Relaxed structures: KBrCl6

Shear strain was applied to KBrCl6 between [100] and [010]. The strain is the decrease of the right angle between them, in hundredths of a radian. Indices refer to the conventional cell of the ordered crystal (C2/m). Only the atoms relaxed in the strained cells.

KBrCl6 (C2/m), +1.5% shear strain between [100] and [010], relaxed in r2SCAN (VASP):
{"group": "P-1", "cell": {"a": 5.559, "b": 7.148, "c": 7.247, "alpha": 113.59, "beta": 99.38, "gamma": 99.04}, "sites": [["Br", "1h", 0.5, 0.5, 0.5], ["Cl", "2i", 0.1344, 0.118, 0.5087], ["Cl", "2i", 0.135, 0.5111, 0.1178], ["Cl", "2i", 0.426, 0.7854, 0.7851], ["K", "1a", 0, 0, 0]]}

KBrCl6 (C2/m), +1.5% shear strain between [100] and [010], relaxed in PBEsol (Quantum ESPRESSO) (doubtful: it relaxed to a cell whose proportions differ from the given one's by over 8%):
{"group": "P-1", "cell": {"a": 5.733, "b": 6.877, "c": 6.974, "alpha": 111.18, "beta": 101.31, "gamma": 100.98}, "sites": [["Br", "1h", 0.5, 0.5, 0.5], ["Cl", "2i", 0.134, 0.1288, 0.5106], ["Cl", "2i", 0.134, 0.5136, 0.129], ["Cl", "2i", 0.4349, 0.7863, 0.7857], ["K", "1a", 0, 0, 0]]}

KBrCl6 (C2/m), +3% shear strain between [100] and [010], relaxed in r2SCAN (VASP):
{"group": "P-1", "cell": {"a": 5.559, "b": 7.098, "c": 7.297, "alpha": 113.6, "beta": 99.55, "gamma": 98.87}, "sites": [["Br", "1h", 0.5, 0.5, 0.5], ["Cl", "2i", 0.1341, 0.1181, 0.5076], ["Cl", "2i", 0.1353, 0.5126, 0.1178], ["Cl", "2i", 0.4259, 0.7857, 0.7847], ["K", "1a", 0, 0, 0]]}

KBrCl6 (C2/m), +3% shear strain between [100] and [010], relaxed in PBEsol (Quantum ESPRESSO) (doubtful: it relaxed to a cell whose proportions differ from the given one's by over 8%):
{"group": "P-1", "cell": {"a": 5.733, "b": 6.829, "c": 7.023, "alpha": 111.19, "beta": 101.48, "gamma": 100.82}, "sites": [["Br", "1h", 0.5, 0.5, 0.5], ["Cl", "2i", 0.134, 0.1287, 0.5092], ["Cl", "2i", 0.1341, 0.5152, 0.1291], ["Cl", "2i", 0.4351, 0.7865, 0.7856], ["K", "1a", 0, 0, 0]]}

KBrCl6 (C2/m), +4.5% shear strain between [100] and [010], relaxed in r2SCAN (VASP):
{"group": "P-1", "cell": {"a": 5.559, "b": 7.049, "c": 7.346, "alpha": 113.61, "beta": 99.72, "gamma": 98.7}, "sites": [["Br", "1h", 0.5, 0.5, 0.5], ["Cl", "2i", 0.1338, 0.1183, 0.5065], ["Cl", "2i", 0.1358, 0.5141, 0.1176], ["Cl", "2i", 0.4261, 0.7859, 0.7846], ["K", "1a", 0, 0, 0]]}

KBrCl6 (C2/m), +4.5% shear strain between [100] and [010], relaxed in PBEsol (Quantum ESPRESSO) (doubtful: it relaxed to a cell whose proportions differ from the given one's by over 8%):
{"group": "P-1", "cell": {"a": 5.733, "b": 6.781, "c": 7.071, "alpha": 111.2, "beta": 101.64, "gamma": 100.65}, "sites": [["Br", "1h", 0.5, 0.5, 0.5], ["Cl", "2i", 0.1339, 0.1286, 0.508], ["Cl", "2i", 0.1341, 0.5171, 0.1293], ["Cl", "2i", 0.435, 0.7871, 0.785], ["K", "1a", 0, 0, 0]]}
